Computed properties of BaCoPtAs2 (I-4m2)

This crystal was built from BaCoNiAs2 (I-4m2; itself made from BaNi2As2 by substitution) by replacing Ni by Pt.

PBEsol: plane-wave DFT (VASP), gave the structure
MACE-MPA-0: machine-learned potential, relaxed for itself
LDA: plane-wave DFT (Quantum ESPRESSO), at the PBEsol geometry

Computing times, on virtual CPUs of a shared server
Method | k-points | One run
PBEsol (VASP) | 10×10×10 | not given
LDA (Quantum ESPRESSO) | 10×10×10 | 2.7 min on 6 CPUs
MACE-MPA-0 | n/a | under 1 s on 1 CPU
One run is the wall time to compute the 5-atom cell from scratch, at fixed geometry with those k-points, plus any analysis of its bands, orbitals and charges, which differs between methods.

The density of states is a broadened average over interpolated bands, and can be 20% or more from the value at the Fermi level itself. Bulk BaCoPtAs2 was computed with parallel spins. At its relaxed geometry under PBEsol, the lower of two antiparallel starts ends about 15 meV per magnetic atom lower, so the moment, gap and stability given are not the ground state's.

{"space_group": "I-4m2 (No. 119)", "abc_angstrom": [4.05, 4.05, 12.528], "angles": [90, 90, 90], "sites": [["Co", "2d", 0.5, 0, 0.25], ["Pt", "2c", 0, 0.5, 0.25], ["As", "4e", 0, 0, 0.3572], ["Ba", "2a", 0, 0, 0]]}

Property | Method and value
Formation energy (eV/atom) | PBEsol gives −0.628, MACE-MPA-0 gives −0.623
Spin moment per atom (μB) | PBEsol gives 0.23, LDA gives 0.23
Volume per atom (Å³) | PBEsol gives 20.55, MACE-MPA-0 gives 21.50
Bulk modulus (GPa) | MACE-MPA-0 gives 54
Density of states at E_F (states/eV per atom) | PBEsol gives 0.71, LDA gives 0.77

It has no band gap in PBEsol.

At 0 K, MACE-MPA-0 finds no imaginary vibration in a supercell of 40 atoms.